Relaxed structures: RhIn3

In RhIn3, every Rh atom was replaced by Co, Ir or Au. Each began in the structure of RhIn3, and the atoms and the lattice relaxed within its symmetry.

RhIn3 (P42/mnm), relaxed in LDA (VASP):
{"group": "P4_2/mnm", "cell": {"a": 6.929, "c": 7.051}, "sites": [["In", "4c", 0, 0.5, 0], ["In", "8j", 0.1515, 0.1515, 0.2551], ["Rh", "4f", 0.1534, 0.8466, 0.5]]}

RhIn3 (P42/mnm), relaxed in PBEsol (CP2K):
{"group": "P4_2/mnm", "cell": {"a": 7.016, "c": 7.15}, "sites": [["In", "4c", 0, 0.5, 0], ["In", "8j", 0.1518, 0.1518, 0.2551], ["Rh", "4f", 0.1532, 0.8468, 0.5]]}

CoIn3 (P42/mnm), relaxed in LDA (VASP):
{"group": "P4_2/mnm", "cell": {"a": 6.702, "c": 6.923}, "sites": [["Co", "4f", 0.1503, 0.8497, 0.5], ["In", "4c", 0, 0.5, 0], ["In", "8j", 0.1539, 0.1539, 0.2558]]}

CoIn3 (P42/mnm), relaxed in PBEsol (CP2K):
{"group": "P4_2/mnm", "cell": {"a": 6.796, "c": 7.031}, "sites": [["Co", "4f", 0.15, 0.85, 0.5], ["In", "4c", 0, 0.5, 0], ["In", "8j", 0.1543, 0.1543, 0.2557]]}

IrIn3 (P42/mnm), relaxed in LDA (VASP):
{"group": "P4_2/mnm", "cell": {"a": 6.951, "c": 7.145}, "sites": [["In", "4c", 0, 0.5, 0], ["In", "8j", 0.1512, 0.1512, 0.2556], ["Ir", "4f", 0.1546, 0.8454, 0.5]]}

IrIn3 (P42/mnm), relaxed in PBEsol (CP2K):
{"group": "P4_2/mnm", "cell": {"a": 7.02, "c": 7.229}, "sites": [["In", "4c", 0, 0.5, 0], ["In", "8j", 0.1517, 0.1517, 0.2554], ["Ir", "4f", 0.1539, 0.8461, 0.5]]}

AuIn3 (P42/mnm), unstable to distortion according to a learned potential, relaxed in PBEsol (CP2K):
{"group": "P4_2/mnm", "cell": {"a": 7.555, "c": 7.295}, "sites": [["Au", "4f", 0.1944, 0.8056, 0.5], ["In", "4c", 0, 0.5, 0], ["In", "8j", 0.1405, 0.1405, 0.286]]}

CoIn3 (P42/mnm), held on the lattice of RhIn3, relaxed in LDA (VASP):
{"group": "P4_2/mnm", "cell": {"a": 6.929, "c": 7.051}, "sites": [["Co", "4f", 0.1545, 0.8455, 0.5], ["In", "4c", 0, 0.5, 0], ["In", "8j", 0.1526, 0.1526, 0.2591]]}

CoIn3 (P42/mnm), held on the lattice of RhIn3, relaxed in PBEsol (CP2K):
{"group": "P4_2/mnm", "cell": {"a": 7.015, "c": 7.15}, "sites": [["Co", "4f", 0.1539, 0.8461, 0.5], ["In", "4c", 0, 0.5, 0], ["In", "8j", 0.153, 0.153, 0.2586]]}
